Relaxed structures: PtSe2

In a sheet of PtSe2, every Se atom was replaced by S or Te. Each began in the structure of PtSe2, and the atoms and the in-plane lattice relaxed within its symmetry.

A sheet of PtTe2, relaxed in PBEsol (GPAW):
3
Lattice="3.9604 0 0 -1.9802 3.4298 0 0 0 15.8924" pbc="T T F"
Te 1.98 1.143 6.57
Pt 0 0 7.946
Te 0 2.287 9.323

A sheet of PtS2, held on the lattice of PtSe2, relaxed in PBEsol (GPAW):
3
Lattice="3.6985 0 0 -1.8493 3.203 0 0 0 15.5609" pbc="T T F"
S 1.849 1.068 6.653
Pt 0 0 7.78
S 0 2.135 8.908
